Relaxed structures: CrAl

In CrAl, every Al atom was replaced by Zn, Ga or In. Each began in the structure of CrAl, and the atoms and the lattice relaxed within its symmetry.

CrAl (P4/nmm), relaxed in r2SCAN (our DFT code):
{"group": "P4/nmm", "origin": 2, "cell": {"a": 2.974, "c": 5.818}, "sites": [["Al", "2c", 0.25, 0.25, 0.3546], ["Cr", "2c", 0.25, 0.25, 0.8964]]}

CrAl (P4/nmm), relaxed in PBEsol (our DFT code):
{"group": "P4/nmm", "origin": 2, "cell": {"a": 2.964, "c": 5.82}, "sites": [["Al", "2c", 0.25, 0.25, 0.353], ["Cr", "2c", 0.25, 0.25, 0.8969]]}

CrAl (P4/nmm), relaxed in LDA (VASP):
{"group": "P4/nmm", "origin": 2, "cell": {"a": 2.934, "c": 5.797}, "sites": [["Al", "2c", 0.25, 0.25, 0.3523], ["Cr", "2c", 0.25, 0.25, 0.8978]]}

CrAl (P4/nmm), relaxed in SCAN+rVV10 (VASP):
{"group": "P4/nmm", "origin": 2, "cell": {"a": 2.959, "c": 5.816}, "sites": [["Al", "2c", 0.25, 0.25, 0.3525], ["Cr", "2c", 0.25, 0.25, 0.8976]]}

CrAl (P4/nmm), relaxed in HSE06 (our DFT code):
{"group": "P4/nmm", "origin": 2, "cell": {"a": 2.954, "c": 5.839}, "sites": [["Al", "2c", 0.25, 0.25, 0.3513], ["Cr", "2c", 0.25, 0.25, 0.8978]]}

CrZn (P4/nmm), relaxed in r2SCAN (our DFT code) (doubtful):
{"group": "P4/nmm", "origin": 2, "cell": {"a": 2.931, "c": 5.9}, "sites": [["Cr", "2c", 0.25, 0.25, 0.9122], ["Zn", "2c", 0.25, 0.25, 0.3692]]}

CrZn (P4/nmm), relaxed in PBEsol (our DFT code):
{"group": "P4/nmm", "origin": 2, "cell": {"a": 2.925, "c": 5.843}, "sites": [["Cr", "2c", 0.25, 0.25, 0.9126], ["Zn", "2c", 0.25, 0.25, 0.3696]]}

CrZn (P4/nmm), relaxed in SCAN+rVV10 (VASP):
{"group": "P4/nmm", "origin": 2, "cell": {"a": 2.904, "c": 5.876}, "sites": [["Cr", "2c", 0.25, 0.25, 0.9126], ["Zn", "2c", 0.25, 0.25, 0.3707]]}

CrZn (P4/nmm), relaxed in HSE06 (our DFT code):
{"group": "P4/nmm", "origin": 2, "cell": {"a": 2.91, "c": 6.056}, "sites": [["Cr", "2c", 0.25, 0.25, 0.9146], ["Zn", "2c", 0.25, 0.25, 0.3647]]}

CrGa (P4/nmm), relaxed in r2SCAN (our DFT code):
{"group": "P4/nmm", "origin": 2, "cell": {"a": 3.028, "c": 5.64}, "sites": [["Cr", "2c", 0.25, 0.25, 0.8949], ["Ga", "2c", 0.25, 0.25, 0.3583]]}

CrGa (P4/nmm), relaxed in PBEsol (our DFT code):
{"group": "P4/nmm", "origin": 2, "cell": {"a": 3.015, "c": 5.628}, "sites": [["Cr", "2c", 0.25, 0.25, 0.8949], ["Ga", "2c", 0.25, 0.25, 0.3573]]}

CrGa (P4/nmm), relaxed in SCAN+rVV10 (VASP):
{"group": "P4/nmm", "origin": 2, "cell": {"a": 2.994, "c": 5.668}, "sites": [["Cr", "2c", 0.25, 0.25, 0.8961], ["Ga", "2c", 0.25, 0.25, 0.3563]]}

CrGa (P4/nmm), relaxed in HSE06 (our DFT code):
{"group": "P4/nmm", "origin": 2, "cell": {"a": 3.004, "c": 5.72}, "sites": [["Cr", "2c", 0.25, 0.25, 0.8975], ["Ga", "2c", 0.25, 0.25, 0.3542]]}

CrIn (P4/nmm), not the ground state, unstable to distortion according to a learned potential, relaxed in r2SCAN (our DFT code) (doubtful):
{"group": "P4/nmm", "origin": 2, "cell": {"a": 2.974, "c": 7.794}, "sites": [["Cr", "2c", 0.25, 0.25, 0.9278], ["In", "2c", 0.25, 0.25, 0.3155]]}

CrIn (P4/nmm), not the ground state, unstable to distortion according to a learned potential, relaxed in PBEsol (our DFT code) (doubtful):
{"group": "P4/nmm", "origin": 2, "cell": {"a": 2.953, "c": 7.697}, "sites": [["Cr", "2c", 0.25, 0.25, 0.9276], ["In", "2c", 0.25, 0.25, 0.3197]]}

CrIn (P4/nmm), not the ground state, unstable to distortion according to a learned potential, relaxed in LDA (VASP) (doubtful):
{"group": "P4/nmm", "origin": 2, "cell": {"a": 2.92, "c": 7.63}, "sites": [["Cr", "2c", 0.25, 0.25, 0.9284], ["In", "2c", 0.25, 0.25, 0.3199]]}

CrIn (P4/nmm), not the ground state, unstable to distortion according to a learned potential, relaxed in SCAN+rVV10 (VASP) (doubtful):
{"group": "P4/nmm", "origin": 2, "cell": {"a": 2.948, "c": 7.769}, "sites": [["Cr", "2c", 0.25, 0.25, 0.9282], ["In", "2c", 0.25, 0.25, 0.3151]]}

CrIn (P4/nmm), not the ground state, unstable to distortion according to a learned potential, relaxed in HSE06 (our DFT code) (doubtful):
{"group": "P4/nmm", "origin": 2, "cell": {"a": 2.967, "c": 7.812}, "sites": [["Cr", "2c", 0.25, 0.25, 0.9282], ["In", "2c", 0.25, 0.25, 0.3105]]}

CrZn (P4/nmm), held on the lattice of CrAl, relaxed in r2SCAN (our DFT code):
{"group": "P4/nmm", "origin": 2, "cell": {"a": 2.974, "c": 5.818}, "sites": [["Cr", "2c", 0.25, 0.25, 0.9125], ["Zn", "2c", 0.25, 0.25, 0.3707]]}

CrZn (P4/nmm), held on the lattice of CrAl, relaxed in PBEsol (our DFT code):
{"group": "P4/nmm", "origin": 2, "cell": {"a": 2.964, "c": 5.82}, "sites": [["Cr", "2c", 0.25, 0.25, 0.9134], ["Zn", "2c", 0.25, 0.25, 0.3699]]}

CrZn (P4/nmm), held on the lattice of CrAl, relaxed in SCAN+rVV10 (VASP):
{"group": "P4/nmm", "origin": 2, "cell": {"a": 2.959, "c": 5.816}, "sites": [["Cr", "2c", 0.25, 0.25, 0.9132], ["Zn", "2c", 0.25, 0.25, 0.3719]]}

CrZn (P4/nmm), held on the lattice of CrAl, relaxed in HSE06 (our DFT code):
{"group": "P4/nmm", "origin": 2, "cell": {"a": 2.954, "c": 5.839}, "sites": [["Cr", "2c", 0.25, 0.25, 0.9134], ["Zn", "2c", 0.25, 0.25, 0.3682]]}
